Relaxed structures: Ti3VC2N2

Biaxial strain was applied to Ti3VC2N2 in the (0001) plane. Positive strain is tensile. The atoms and the rest of the lattice relaxed, so that the only stress is the imposed one.

Ti3VC2N2 (R3m), -1.5% biaxial strain in the (0001) plane, relaxed in PBEsol (VASP):
{"group": "R3m", "cell": {"a": 2.936, "c": 29.414}, "sites": [["C", "3a", 0, 0, 0.3779], ["C", "3a", 0, 0, 0.6248], ["N", "3a", 0, 0, 0.1244], ["N", "3a", 0, 0, 0.8735], ["Ti", "3a", 0, 0, 0.0013], ["Ti", "3a", 0, 0, 0.2498], ["Ti", "3a", 0, 0, 0.4981], ["V", "3a", 0, 0, 0.7503]]}

Ti3VC2N2 (R3m), -1.5% biaxial strain in the (0001) plane, relaxed in r2SCAN (VASP):
{"group": "R3m", "cell": {"a": 2.96, "c": 29.627}, "sites": [["C", "3a", 0, 0, 0.3779], ["C", "3a", 0, 0, 0.6247], ["N", "3a", 0, 0, 0.1247], ["N", "3a", 0, 0, 0.8734], ["Ti", "3a", 0, 0, 0.0013], ["Ti", "3a", 0, 0, 0.2501], ["Ti", "3a", 0, 0, 0.498], ["V", "3a", 0, 0, 0.7499]]}

Ti3VC2N2 (R3m), -3% biaxial strain in the (0001) plane, relaxed in PBEsol (VASP):
{"group": "R3m", "cell": {"a": 2.892, "c": 29.714}, "sites": [["C", "3a", 0, 0, 0.3778], ["C", "3a", 0, 0, 0.6249], ["N", "3a", 0, 0, 0.1242], ["N", "3a", 0, 0, 0.8736], ["Ti", "3a", 0, 0, 0.0011], ["Ti", "3a", 0, 0, 0.2497], ["Ti", "3a", 0, 0, 0.4984], ["V", "3a", 0, 0, 0.7503]]}

Ti3VC2N2 (R3m), -3% biaxial strain in the (0001) plane, relaxed in r2SCAN (VASP):
{"group": "R3m", "cell": {"a": 2.915, "c": 29.903}, "sites": [["C", "3a", 0, 0, 0.3753], ["C", "3a", 0, 0, 0.6221], ["N", "3a", 0, 0, 0.1265], ["N", "3a", 0, 0, 0.8754], ["Ti", "3a", 0, 0, 0.5017], ["Ti", "3a", 0, 0, 0.75], ["Ti", "3a", 0, 0, 0.9988], ["V", "3a", 0, 0, 0.2501]]}

Ti3VC2N2 (R3m), -4.5% biaxial strain in the (0001) plane, relaxed in PBEsol (VASP):
{"group": "R3m", "cell": {"a": 2.847, "c": 30.032}, "sites": [["C", "3a", 0, 0, 0.3777], ["C", "3a", 0, 0, 0.6249], ["N", "3a", 0, 0, 0.1241], ["N", "3a", 0, 0, 0.8737], ["Ti", "3a", 0, 0, 0.001], ["Ti", "3a", 0, 0, 0.2496], ["Ti", "3a", 0, 0, 0.4987], ["V", "3a", 0, 0, 0.7503]]}

Ti3VC2N2 (R3m), -4.5% biaxial strain in the (0001) plane, relaxed in r2SCAN (VASP):
{"group": "R3m", "cell": {"a": 2.87, "c": 30.196}, "sites": [["C", "3a", 0, 0, 0.3752], ["C", "3a", 0, 0, 0.6222], ["N", "3a", 0, 0, 0.1264], ["N", "3a", 0, 0, 0.8756], ["Ti", "3a", 0, 0, 0.5014], ["Ti", "3a", 0, 0, 0.7501], ["Ti", "3a", 0, 0, 0.999], ["V", "3a", 0, 0, 0.2501]]}

Ti3VC2N2 (R3m), -4.5% biaxial strain in the (0001) plane, other dimensions held, relaxed in PBEsol (VASP):
{"group": "R3m", "cell": {"a": 2.847, "c": 29.131}, "sites": [["C", "3a", 0, 0, 0.3777], ["C", "3a", 0, 0, 0.6249], ["N", "3a", 0, 0, 0.1241], ["N", "3a", 0, 0, 0.8737], ["Ti", "3a", 0, 0, 0.0011], ["Ti", "3a", 0, 0, 0.2496], ["Ti", "3a", 0, 0, 0.4984], ["V", "3a", 0, 0, 0.7505]]}

Ti3VC2N2 (R3m), -4.5% biaxial strain in the (0001) plane, other dimensions held, relaxed in r2SCAN (VASP):
{"group": "R3m", "cell": {"a": 2.87, "c": 29.365}, "sites": [["C", "3a", 0, 0, 0.3752], ["C", "3a", 0, 0, 0.6222], ["N", "3a", 0, 0, 0.1264], ["N", "3a", 0, 0, 0.8756], ["Ti", "3a", 0, 0, 0.5017], ["Ti", "3a", 0, 0, 0.7501], ["Ti", "3a", 0, 0, 0.9988], ["V", "3a", 0, 0, 0.2499]]}
